Relaxed structures: Nb4VC5

Films of Nb4VC5 with (110) faces were cut to different thicknesses. Each has the bulk's composition, and bare surfaces. Indices refer to the conventional cell of the ordered crystal (C2/m). On the cubic axes of the simpler crystal in which V and Nb aren't told apart, (110) is of the type {321}. The in-plane lattice was held at the bulk's, and all atoms relaxed.

The (110) surface of Nb4VC5 (C2/m), 5.9 Å film, relaxed in r2SCAN:
20
Lattice="5.4251 -0.0011 0 -1.8116 6.764 0 0 0 18.3178" pbc="T T F"
C 1.163 0.509 6.68
Nb 3.212 3.984 6.684
C 4.026 2.222 7.086
Nb 0.42 5.639 7.289
C 1.419 3.649 7.553
V 5.117 0.353 7.809
Nb 2.258 1.683 8.173
C 4.055 5.109 8.269
Nb -0.423 3.105 8.819
C 1.383 6.534 8.86
C 0.418 1.196 9.458
Nb 2.224 4.625 9.499
C 3.171 2.62 10.048
Nb -0.457 6.047 10.144
V 3.921 0.612 10.509
C 0.381 4.081 10.765
Nb 1.381 2.091 11.028
C 3.2 5.507 11.231
C 2.45 0.458 11.638
Nb 4.014 3.745 11.633

The (110) surface of Nb4VC5 (C2/m), 5.9 Å film, relaxed in PBEsol:
20
Lattice="5.3827 -0.0014 0 -1.7979 6.7128 0 0 0 18.3178" pbc="T T F"
C 1.147 0.519 6.688
Nb 3.198 3.939 6.689
C 4.018 2.18 7.106
Nb 0.407 5.592 7.285
C 1.402 3.617 7.549
V 5.056 0.349 7.825
Nb 2.232 1.668 8.198
C 4.022 5.067 8.272
Nb -0.426 3.087 8.841
C 1.375 6.486 8.855
C 0.411 1.185 9.463
Nb 2.212 4.585 9.477
C 3.147 2.603 10.046
Nb -0.446 6.004 10.12
V 3.911 0.608 10.493
C 0.384 4.054 10.769
Nb 1.379 2.08 11.033
C 3.151 5.49 11.212
C 2.437 0.439 11.63
Nb 3.971 3.731 11.629

The (110) surface of Nb4VC5 (C2/m), 8.8 Å film, relaxed in r2SCAN:
30
Lattice="5.4251 -0.0011 0 -1.8116 6.764 0 0 0 21.2557" pbc="T T F"
C 1.149 0.557 6.686
Nb 3.229 3.957 6.655
C 4.028 2.188 7.099
Nb 0.376 5.657 7.247
C 1.432 3.668 7.535
V 5.063 0.419 7.812
Nb 2.24 1.694 8.208
C -1.367 5.11 8.228
Nb -0.405 3.131 8.828
C 1.379 6.533 8.821
C 0.398 1.195 9.442
Nb 2.306 4.635 9.44
C 3.178 2.612 10.032
Nb -0.477 6.046 10.081
V 4.066 0.724 10.628
C 0.447 4.107 10.628
Nb 1.372 2.167 11.175
C 3.142 5.6 11.223
C 2.309 0.255 11.814
Nb 4.013 3.578 11.816
C 4.941 1.68 12.435
Nb 1.3 5.083 12.427
C 2.262 3.103 13.027
Nb -1.345 6.519 13.047
V 3.068 1.029 13.444
C -0.537 4.546 13.72
Nb 0.519 2.556 14.008
C 2.292 6.025 14.157
C 1.558 0.893 14.57
Nb 3.091 4.256 14.601

The (110) surface of Nb4VC5 (C2/m), 8.8 Å film, relaxed in PBEsol:
30
Lattice="5.3827 -0.0014 0 -1.7979 6.7128 0 0 0 21.2557" pbc="T T F"
C 1.136 0.563 6.704
Nb 3.201 3.932 6.674
C 4.008 2.164 7.116
Nb 0.381 5.614 7.266
C 1.407 3.636 7.545
V 5.013 0.394 7.836
Nb 2.219 1.681 8.234
C 4.022 5.074 8.244
Nb -0.412 3.113 8.843
C 1.371 6.488 8.843
C 0.391 1.186 9.451
Nb 2.274 4.588 9.453
C 3.155 2.589 10.038
Nb -0.471 6.004 10.077
V 4.034 0.719 10.628
C 0.444 4.076 10.628
Nb 1.358 2.148 11.179
C 3.115 5.56 11.218
C 2.295 0.253 11.805
Nb 3.996 3.562 11.803
C 4.899 1.661 12.412
Nb 1.299 5.038 12.413
C 2.248 3.076 13.012
Nb -1.332 6.471 13.022
V 3.055 1.043 13.419
C -0.519 4.516 13.711
Nb 0.507 2.537 13.99
C 2.262 5.986 14.14
C 1.549 0.875 14.552
Nb 3.069 4.218 14.581

The (110) surface of Nb4VC5 (C2/m), 11.8 Å film, relaxed in r2SCAN:
40
Lattice="5.4251 -0.0011 0 -1.8116 6.764 0 0 0 24.1936" pbc="T T F"
C 1.148 0.529 6.648
Nb 3.224 3.971 6.649
C 4.029 2.21 7.08
Nb 0.417 5.665 7.243
C 1.427 3.661 7.514
V 5.083 0.403 7.778
Nb 2.254 1.697 8.184
C 4.053 5.096 8.206
Nb -0.379 3.134 8.834
C 1.38 6.545 8.822
C 0.393 1.192 9.418
Nb 2.289 4.615 9.445
C 3.163 2.607 10.025
Nb -0.511 6.054 10.026
V 3.968 0.71 10.513
C 0.458 4.12 10.62
Nb 1.342 2.129 11.194
C 3.145 5.605 11.207
C 2.317 0.269 11.797
Nb 4.068 3.553 11.824
C 4.908 1.663 12.397
Nb 1.346 5.144 12.37
C 2.269 3.092 12.987
Nb -1.354 6.569 13
C -0.469 4.577 13.574
V 3.257 1.223 13.681
Nb 0.499 2.643 14.167
C 2.25 6.089 14.169
Nb 3.124 4.081 14.749
C 1.407 0.741 14.776
C 4.033 2.151 15.371
Nb 0.367 5.564 15.36
Nb 4.971 0.235 16.009
C 1.36 3.6 15.987
V 2.142 1.529 16.415
C 3.987 5.035 16.679
Nb -0.429 3.032 16.951
C 1.385 6.486 17.113
C 0.652 1.404 17.546
Nb 2.189 4.725 17.545

The (110) surface of Nb4VC5 (C2/m), 11.8 Å film, relaxed in PBEsol:
40
Lattice="5.3827 -0.0014 0 -1.7979 6.7128 0 0 0 24.1936" pbc="T T F"
C 1.141 0.543 6.684
Nb 3.211 3.935 6.678
C 4.018 2.174 7.112
Nb 0.408 5.617 7.266
C 1.412 3.631 7.537
V 5.029 0.391 7.826
Nb 2.233 1.68 8.227
C 4.023 5.063 8.235
C 1.378 6.498 8.845
Nb -0.388 3.116 8.862
C 0.392 1.185 9.441
Nb 2.27 4.583 9.456
C 3.143 2.588 10.041
Nb -0.484 6.009 10.045
V 3.966 0.712 10.551
C 0.456 4.089 10.631
Nb 1.328 2.121 11.197
C 3.122 5.567 11.211
C 2.308 0.272 11.809
Nb 4.029 3.547 11.812
C 4.861 1.645 12.385
Nb 1.342 5.083 12.382
C 2.248 3.063 12.982
Nb -1.34 6.51 12.997
V 3.202 1.205 13.643
C -0.468 4.542 13.563
Nb 0.472 2.623 14.149
C 2.228 6.042 14.153
Nb 3.101 4.046 14.737
C 1.394 0.733 14.752
C 3.993 2.132 15.349
Nb 0.376 5.516 15.332
Nb 4.936 0.237 15.967
C 1.348 3.567 15.958
V 2.14 1.526 16.367
C 3.959 4.999 16.657
Nb -0.42 3.014 16.928
C 1.353 6.455 17.082
C 0.645 1.375 17.509
Nb 2.16 4.695 17.516
